Relaxed structures: W4Se7Te

In W4Se7Te, one Se atom in 21 (site 2 of 7) was replaced by Sb, I or Bi. All runs used one cell of 36 atoms, in which the atoms and the lattice relaxed.

Sb substituting for Se (site 2 of 7) in W4Se7Te (P3m1), 1 in 21, spin-polarized, relaxed in PBE+D3(BJ) (VASP):
{"group": "P31m", "cell": {"a": 5.726, "c": 25.949}, "sites": [["Sb", "1a", 0, 0, 0.2954], ["Se", "1a", 0, 0, 0.8111], ["Se", "1a", 0, 0, 0.9404], ["Se", "2b", "1/3", "2/3", 0.3059], ["Se", "2b", "1/3", "2/3", 0.8112], ["Se", "2b", "1/3", "2/3", 0.9404], ["Se", "3c", 0, 0.3329, 0.5654], ["Se", "3c", 0, 0.333, 0.0569], ["Se", "3c", 0, 0.3334, 0.6947], ["Se", "3c", 0, 0.3337, 0.1862], ["Te", "1a", 0, 0, 0.4428], ["Te", "2b", "1/3", "2/3", 0.446], ["W", "1a", 0, 0, 0.1217], ["W", "1a", 0, 0, 0.6301], ["W", "2b", "1/3", "2/3", 0.1214], ["W", "2b", "1/3", "2/3", 0.6301], ["W", "3c", 0, 0.3333, 0.8758], ["W", "3c", 0, 0.3397, 0.3707]]}

I substituting for Se (site 2 of 7) in W4Se7Te (P3m1), 1 in 21, spin-polarized, relaxed in PBE+D3(BJ) (VASP):
{"group": "P31m", "cell": {"a": 5.73, "c": 26.001}, "sites": [["I", "1a", 0, 0, 0.2992], ["Se", "1a", 0, 0, 0.8109], ["Se", "1a", 0, 0, 0.9399], ["Se", "2b", "1/3", "2/3", 0.3057], ["Se", "2b", "1/3", "2/3", 0.8109], ["Se", "2b", "1/3", "2/3", 0.9399], ["Se", "3c", 0, 0.3327, 0.5659], ["Se", "3c", 0, 0.333, 0.0558], ["Se", "3c", 0, 0.3334, 0.695], ["Se", "3c", 0, 0.3348, 0.1849], ["Te", "1a", 0, 0, 0.4428], ["Te", "2b", "1/3", "2/3", 0.4477], ["W", "1a", 0, 0, 0.1205], ["W", "1a", 0, 0, 0.6306], ["W", "2b", "1/3", "2/3", 0.1203], ["W", "2b", "1/3", "2/3", 0.6304], ["W", "3c", 0, 0.333, 0.8754], ["W", "3c", 0, 0.3515, 0.3718]]}

Bi substituting for Se (site 2 of 7) in W4Se7Te (P3m1), 1 in 21, relaxed in PBE+D3(BJ) (VASP):
{"group": "P31m", "cell": {"a": 5.722, "c": 26.169}, "sites": [["Bi", "1a", 0, 0, 0.2937], ["Se", "1a", 0, 0, 0.8108], ["Se", "1a", 0, 0, 0.939], ["Se", "2b", "1/3", "2/3", 0.3091], ["Se", "2b", "1/3", "2/3", 0.8108], ["Se", "2b", "1/3", "2/3", 0.9391], ["Se", "3c", 0, 0.3326, 0.0546], ["Se", "3c", 0, 0.3328, 0.5671], ["Se", "3c", 0, 0.3335, 0.6953], ["Se", "3c", 0, 0.3352, 0.1829], ["Te", "1a", 0, 0, 0.4448], ["Te", "2b", "1/3", "2/3", 0.4487], ["W", "1a", 0, 0, 0.1191], ["W", "1a", 0, 0, 0.6313], ["W", "2b", "1/3", "2/3", 0.1185], ["W", "2b", "1/3", "2/3", 0.6312], ["W", "3c", 0, 0.3333, 0.8749], ["W", "3c", 0, 0.3425, 0.374]]}
